Relaxed structures: MgZn5S3Te3

One point defect at a time was put into MgZn5S3Te3: S vacancy (site 1 of 3); Zn vacancy (site 2 of 5); Zn vacancy (site 4 of 5). The perfect cell has 36 atoms. Its lattice was held, and the atoms relaxed.

MgZn5S3Te3 (P3m1), relaxed in r2SCAN+D4:
{"group": "P3m1", "cell": {"a": 4.075, "c": 20.261}, "sites": [["Mg", "1c", "2/3", "1/3", 0.9886], ["S", "1c", "2/3", "1/3", 0.2124], ["S", "1c", "2/3", "1/3", 0.5402], ["S", "1c", "2/3", "1/3", 0.8683], ["Te", "1b", "1/3", "2/3", 0.0509], ["Te", "1b", "1/3", "2/3", 0.3782], ["Te", "1b", "1/3", "2/3", 0.7059], ["Zn", "1b", "1/3", "2/3", 0.1804], ["Zn", "1b", "1/3", "2/3", 0.5081], ["Zn", "1b", "1/3", "2/3", 0.8356], ["Zn", "1c", "2/3", "1/3", 0.3267], ["Zn", "1c", "2/3", "1/3", 0.6545]]}

A neutral S vacancy (site 1 of 3) in MgZn5S3Te3 (P3m1), 36-atom cell, relaxed in r2SCAN:
35
Lattice="6.1392 -3.5444 0 -6.1392 -3.5444 0 0 0 -20.3375" pbc="T T T"
Mg -4.079 -4.583 -20.18
Mg 4.079 -4.583 -20.18
Mg 0 -4.399 -19.823
S -4.065 -4.727 -17.731
S 4.065 -4.727 -17.731
Zn 0 -3.037 -17.421
Zn -3.491 -2.716 -16.826
Zn 3.491 -2.716 -16.826
Te 0 -2.431 -14.582
Te -4.099 -2.441 -14.336
Te 4.099 -2.441 -14.336
Zn 0 -4.666 -13.353
Zn -1.986 -1.303 -13.342
Zn 1.986 -1.303 -13.342
S 0 -4.755 -11.029
S -2.031 -1.23 -11.016
S 2.031 -1.23 -11.016
Zn -4.088 -2.402 -10.35
Zn 4.089 -2.402 -10.35
Zn 0 -2.398 -10.314
Te -2.05 -5.869 -7.707
Te 2.05 -5.869 -7.707
Te 0 -2.316 -7.673
Zn 0 -4.69 -6.655
Zn -4.08 -4.673 -6.627
Zn 4.08 -4.673 -6.627
S -4.075 -4.628 -4.3
S 0 -4.643 -4.333
S 4.076 -4.628 -4.3
Zn 0 -2.274 -3.689
Zn -2.027 -5.805 -3.605
Zn 2.027 -5.805 -3.605
Te 0 -2.215 -1.084
Te -1.937 -5.695 -0.954
Te 1.937 -5.695 -0.954

A neutral S vacancy (site 1 of 3) in MgZn5S3Te3 (P3m1), 36-atom cell, relaxed in PBEsol:
35
Lattice="6.0878 -3.5148 0 -6.0878 -3.5148 0 0 0 -20.2374" pbc="T T T"
Mg -4.048 -4.561 -20.089
Mg 4.048 -4.561 -20.089
Mg 0 -4.357 -19.657
S -2.02 -1.192 -17.633
S 2.02 -1.192 -17.633
Zn 0 -2.91 -17.323
Zn -3.468 -2.699 -16.745
Zn 3.468 -2.699 -16.745
Te 0 -2.4 -14.519
Te -4.066 -2.417 -14.265
Te 4.067 -2.417 -14.265
Zn 0 -4.618 -13.284
Zn -1.969 -1.29 -13.27
Zn 1.969 -1.29 -13.27
S 0 -4.712 -10.973
S -2.014 -1.217 -10.958
S 2.014 -1.217 -10.958
Zn -4.054 -2.379 -10.305
Zn 0 -2.377 -10.264
Zn 4.055 -2.379 -10.305
Te -2.034 -5.822 -7.678
Te 2.034 -5.822 -7.678
Te 0 -2.297 -7.638
Zn 0 -4.655 -6.625
Zn -4.044 -4.635 -6.591
Zn 4.044 -4.635 -6.591
S -4.04 -4.592 -4.277
S 0 -4.61 -4.318
S 4.04 -4.592 -4.277
Zn 0 -2.26 -3.692
Zn -2.009 -5.76 -3.591
Zn 2.009 -5.76 -3.591
Te 0 -2.232 -1.104
Te -1.896 -5.647 -0.957
Te 1.897 -5.647 -0.957

A neutral S vacancy (site 1 of 3) in MgZn5S3Te3 (P3m1), 36-atom cell, relaxed in r2SCAN+D4:
35
Lattice="6.1124 -3.529 0 -6.1124 -3.529 0 0 0 -20.2605" pbc="T T T"
Mg -4.066 -4.572 -20.103
Mg 4.066 -4.572 -20.103
Mg 0 -4.393 -19.721
S -2.046 -1.182 -17.663
S 2.047 -1.182 -17.663
Zn 0 -3.034 -17.334
Zn -3.492 -2.695 -16.776
Zn 3.492 -2.695 -16.776
Te 0 -2.413 -14.533
Te -4.086 -2.421 -14.289
Te 4.086 -2.421 -14.289
Zn 0 -4.637 -13.297
Zn -1.98 -1.289 -13.295
Zn 1.98 -1.289 -13.295
S 0 -4.729 -10.984
S -2.022 -1.219 -10.976
S 2.022 -1.219 -10.976
Zn -4.07 -2.387 -10.315
Zn 0 -2.382 -10.277
Zn 4.07 -2.387 -10.315
Te -2.042 -5.843 -7.682
Te 2.042 -5.843 -7.682
Te 0 -2.304 -7.645
Zn -4.062 -4.652 -6.598
Zn 0 -4.67 -6.63
Zn 4.062 -4.652 -6.598
S -4.057 -4.61 -4.279
S 0 -4.627 -4.317
S 4.057 -4.61 -4.279
Zn 0 -2.269 -3.678
Zn -2.017 -5.783 -3.589
Zn 2.017 -5.783 -3.589
Te 0 -2.227 -1.081
Te -1.926 -5.675 -0.947
Te 1.926 -5.675 -0.947

A neutral Zn vacancy (site 2 of 5) in MgZn5S3Te3 (P3m1), 36-atom cell, spin-polarized, relaxed in r2SCAN:
{"group": "P31m", "cell": {"a": 7.089, "c": 20.338}, "sites": [["Mg", "1a", 0, 0, 0.9872], ["Mg", "2b", "1/3", "2/3", 0.9856], ["S", "1a", 0, 0, 0.2125], ["S", "1a", 0, 0, 0.5425], ["S", "1a", 0, 0, 0.8686], ["S", "2b", "1/3", "2/3", 0.2123], ["S", "2b", "1/3", "2/3", 0.5417], ["S", "2b", "1/3", "2/3", 0.8663], ["Te", "3c", 0, 0.3016, 0.7032], ["Te", "3c", 0, 0.3342, 0.3794], ["Te", "3c", 0, 0.3346, 0.0508], ["Zn", "1a", 0, 0, 0.3276], ["Zn", "2b", "1/3", "2/3", 0.327], ["Zn", "2b", "1/3", "2/3", 0.6566], ["Zn", "3c", 0, 0.3206, 0.513], ["Zn", "3c", 0, 0.3333, 0.8317], ["Zn", "3c", 0, 0.3333, 0.1812]]}

A neutral Zn vacancy (site 2 of 5) in MgZn5S3Te3 (P3m1), 36-atom cell, spin-polarized, relaxed in PBEsol:
{"group": "P31m", "cell": {"a": 7.03, "c": 20.237}, "sites": [["Mg", "1a", 0, 0, 0.9867], ["Mg", "2b", "1/3", "2/3", 0.9842], ["S", "1a", 0, 0, 0.2129], ["S", "1a", 0, 0, 0.5446], ["S", "1a", 0, 0, 0.8675], ["S", "2b", "1/3", "2/3", 0.2128], ["S", "2b", "1/3", "2/3", 0.5418], ["S", "2b", "1/3", "2/3", 0.8643], ["Te", "3c", 0, 0.2951, 0.702], ["Te", "3c", 0, 0.3338, 0.3804], ["Te", "3c", 0, 0.3353, 0.0517], ["Zn", "1a", 0, 0, 0.3278], ["Zn", "2b", "1/3", "2/3", 0.3275], ["Zn", "2b", "1/3", "2/3", 0.657], ["Zn", "3c", 0, 0.3211, 0.5138], ["Zn", "3c", 0, 0.3325, 0.8304], ["Zn", "3c", 0, 0.3335, 0.182]]}

A neutral Zn vacancy (site 2 of 5) in MgZn5S3Te3 (P3m1), 36-atom cell, spin-polarized, relaxed in r2SCAN+D4:
{"group": "P31m", "cell": {"a": 7.058, "c": 20.261}, "sites": [["Mg", "1a", 0, 0, 0.9871], ["Mg", "2b", "1/3", "2/3", 0.9852], ["S", "1a", 0, 0, 0.2125], ["S", "1a", 0, 0, 0.5432], ["S", "1a", 0, 0, 0.8685], ["S", "2b", "1/3", "2/3", 0.2123], ["S", "2b", "1/3", "2/3", 0.5416], ["S", "2b", "1/3", "2/3", 0.8659], ["Te", "3c", 0, 0.3, 0.7029], ["Te", "3c", 0, 0.3341, 0.3797], ["Te", "3c", 0, 0.3348, 0.0509], ["Zn", "1a", 0, 0, 0.3277], ["Zn", "2b", "1/3", "2/3", 0.3271], ["Zn", "2b", "1/3", "2/3", 0.6566], ["Zn", "3c", 0, 0.3208, 0.5133], ["Zn", "3c", 0, 0.333, 0.8315], ["Zn", "3c", 0, 0.3333, 0.1814]]}

A neutral Zn vacancy (site 4 of 5) in MgZn5S3Te3 (P3m1), 36-atom cell, spin-polarized, relaxed in r2SCAN:
{"group": "P31m", "cell": {"a": 7.089, "c": 20.338}, "sites": [["Mg", "1a", 0, 0, 0.9887], ["Mg", "2b", "1/3", "2/3", 0.9881], ["S", "1a", 0, 0, 0.2153], ["S", "1a", 0, 0, 0.5405], ["S", "1a", 0, 0, 0.8679], ["S", "2b", "1/3", "2/3", 0.2143], ["S", "2b", "1/3", "2/3", 0.5386], ["S", "2b", "1/3", "2/3", 0.8677], ["Te", "3c", 0, 0.3019, 0.3759], ["Te", "3c", 0, 0.3341, 0.7053], ["Te", "3c", 0, 0.3344, 0.0523], ["Zn", "1a", 0, 0, 0.6532], ["Zn", "2b", "1/3", "2/3", 0.3293], ["Zn", "2b", "1/3", "2/3", 0.6519], ["Zn", "3c", 0, 0.3205, 0.1861], ["Zn", "3c", 0, 0.3334, 0.8354], ["Zn", "3c", 0, 0.3335, 0.5044]]}

A neutral Zn vacancy (site 4 of 5) in MgZn5S3Te3 (P3m1), 36-atom cell, spin-polarized, relaxed in PBEsol:
{"group": "P31m", "cell": {"a": 7.03, "c": 20.237}, "sites": [["Mg", "1a", 0, 0, 0.9882], ["Mg", "2b", "1/3", "2/3", 0.9878], ["S", "1a", 0, 0, 0.2179], ["S", "1a", 0, 0, 0.5399], ["S", "1a", 0, 0, 0.8669], ["S", "2b", "1/3", "2/3", 0.2152], ["S", "2b", "1/3", "2/3", 0.5373], ["S", "2b", "1/3", "2/3", 0.8668], ["Te", "3c", 0, 0.2952, 0.3751], ["Te", "3c", 0, 0.334, 0.0542], ["Te", "3c", 0, 0.3345, 0.7048], ["Zn", "1a", 0, 0, 0.6525], ["Zn", "2b", "1/3", "2/3", 0.3307], ["Zn", "2b", "1/3", "2/3", 0.6506], ["Zn", "3c", 0, 0.3214, 0.1879], ["Zn", "3c", 0, 0.3329, 0.5035], ["Zn", "3c", 0, 0.3336, 0.8348]]}

A neutral Zn vacancy (site 4 of 5) in MgZn5S3Te3 (P3m1), 36-atom cell, spin-polarized, relaxed in r2SCAN+D4:
{"group": "P31m", "cell": {"a": 7.058, "c": 20.261}, "sites": [["Mg", "1a", 0, 0, 0.9887], ["Mg", "2b", "1/3", "2/3", 0.9881], ["S", "1a", 0, 0, 0.2159], ["S", "1a", 0, 0, 0.5403], ["S", "1a", 0, 0, 0.8679], ["S", "2b", "1/3", "2/3", 0.2143], ["S", "2b", "1/3", "2/3", 0.5382], ["S", "2b", "1/3", "2/3", 0.8677], ["Te", "3c", 0, 0.3002, 0.3756], ["Te", "3c", 0, 0.3342, 0.7053], ["Te", "3c", 0, 0.3343, 0.0527], ["Zn", "1a", 0, 0, 0.6531], ["Zn", "2b", "1/3", "2/3", 0.3295], ["Zn", "2b", "1/3", "2/3", 0.6515], ["Zn", "3c", 0, 0.3208, 0.1864], ["Zn", "3c", 0, 0.3333, 0.5041], ["Zn", "3c", 0, 0.3334, 0.8354]]}
